Cubic Pt6In2N from first principles

Pt6In2N was modelled from Ni6In2N (Fm-3m) by replacing Ni by Pt.

Our DFT code relaxed the cell in r2SCAN, with our DFT code's soft PAW datasets, plane waves to 500 eV, Gaussian smearing of 0.1 eV. A copy was also relaxed with the hybrid HSE06 (our DFT code), PBEsol (our DFT code) and the machine-learned potential PET-OMat-S.

Computing times, on virtual CPUs of a shared Intel Xeon server
Method | k-points | One run
r2SCAN (our DFT code) | 7×7×7 | 46 s on 1 CPU
PBEsol (our DFT code) | 7×7×7 | 36 s on 1 CPU
r2SCAN+SOC (our DFT code) | 7×7×7 | 1.7 min on 1 CPU
HSE06 (our DFT code) | 7×7×7 | 1.8 min on 8 CPUs
HISS (our DFT code) | 7×7×7 | 82 s on 8 CPUs
PET-OMat-S | n/a | under 1 s on 1 CPU
One run is the wall time to compute the 9-atom cell from scratch, at fixed geometry with those k-points, plus any analysis of its bands, orbitals and charges, which differs between methods.

A machine-learned potential finds that this structure, once disturbed, distorts and gains at least 129 meV per atom. HSE06 tends to make a metal's bands too wide and its moments too large, so a GGA is often nearer to measurement. The density of states is a broadened average over interpolated bands, and can be 20% or more from the value at the Fermi level itself.

data_Pt6In2N
_symmetry_space_group_name_H-M 'Fm-3m'
_symmetry_Int_Tables_number 225
_cell_length_a 8.253
_cell_length_b 8.253
_cell_length_c 8.253
_cell_angle_alpha 90
_cell_angle_beta 90
_cell_angle_gamma 90
loop_
_atom_site_label
_atom_site_fract_x
_atom_site_fract_y
_atom_site_fract_z
N1 0 0 0
Pt1 0 0 0.2554
In1 0.25 0.25 0.25

At 0 K, PBEsol finds it unstable against strain, though SOGGA in the program VASP finds no imaginary vibration at the zone centre. In r2SCAN it is unstable against its elements.

Formation energy (eV/atom): r2SCAN gives 0.033, HSE06 gives −0.036, PBEsol gives 0.056, PET-OMat-S gives 0.043
Volume per atom (Å³): r2SCAN gives 15.61, HSE06 gives 15.50, PBEsol gives 15.34, PET-OMat-S gives 15.96
Density of states at E_F (states/eV per atom): r2SCAN gives 0.60, HSE06 gives 0.37, PBEsol gives 0.66
Highest phonon at Γ (cm⁻¹): HSE06 gives 387, PBEsol gives 396, PET-OMat-S gives 350

It has no band gap in r2SCAN, and the states at the Fermi level are mainly Pt d. It has none in HSE06 or HISS either.